Computed properties of HoNi3B2 (P6/mmm)

This crystal was built from HoCo3B2 (P6/mmm) by replacing Co by Ni.

How was it computed?
Our DFT code relaxed the cell in PBEsol, with our DFT code's soft PAW datasets, plane waves to 420 eV, Gaussian smearing of 0.1 eV. That geometry also served for the hybrid HSE06 (our DFT code).

Computing times, on virtual CPUs of a shared AMD EPYC server
Method | k-points | One run
PBEsol (our DFT code) | 8×8×12 | 1.8 min on 1 CPU
r2SCAN (VASP) | 8×8×12 | not given
MGGAC (VASP) | 8×8×12 | not given
HSE06 (our DFT code) | 7×7×10 | 2.5 min on 8 CPUs
HISS (our DFT code) | 7×7×10 | 3.5 min on 8 CPUs
One run is the wall time to compute the 6-atom cell from scratch, at fixed geometry with those k-points, plus any analysis of its bands, orbitals and charges, which differs between methods.

A machine-learned potential finds that this structure, once disturbed, distorts and gains at least 19 meV per atom. PBEsol: Without U the 4f levels lie too near the Fermi level. HSE06: An open 4f shell can settle in one of several states, which need not be the lowest. HSE06 tends to make a metal's bands too wide and its moments too large, so a GGA is often nearer to measurement. The density of states is a broadened average over interpolated bands, and can be 20% or more from the value at the Fermi level itself. Bulk HoNi3B2 was computed with parallel spins. At its relaxed geometry under PBEsol, the lower of two antiparallel starts ends about 25 meV per magnetic atom lower, so the moment, gap and stability given are not the ground state's.

Where are the atoms?
Hexagonal, P6/mmm (No. 191), with a = 4.907 Å, c = 3.103 Å
B 2c (1/3, 2/3, 0)
Ni 3g (0, 1/2, 1/2)
Ho 1a (0, 0, 0)

What is known of its stability?
At 0 K, the machine-learned potential MACE-MPA-0 finds it unstable, with imaginary vibration in a supercell of 48 atoms (down to 85i cm⁻¹).

What does the calculation predict?
Property | Method and value
Formation energy (eV/atom) | PBEsol gives −0.480
Spin moment per atom (μB) | PBEsol gives 0.63, HSE06 gives 0.85
Volume per atom (Å³) | PBEsol gives 10.78
Density of states at E_F (states/eV per atom) | PBEsol gives 1.36, HSE06 gives 0.29

It has no band gap in PBEsol, and the states at the Fermi level are mainly Ho f and Ni d. It has none in HSE06 or HISS either. In VASP, PBEsol gives a density of states at E_F of 1.62 states/eV per atom. All-electron LDA in the program FLEUR has no result, as it didn't converge within the allowed steps.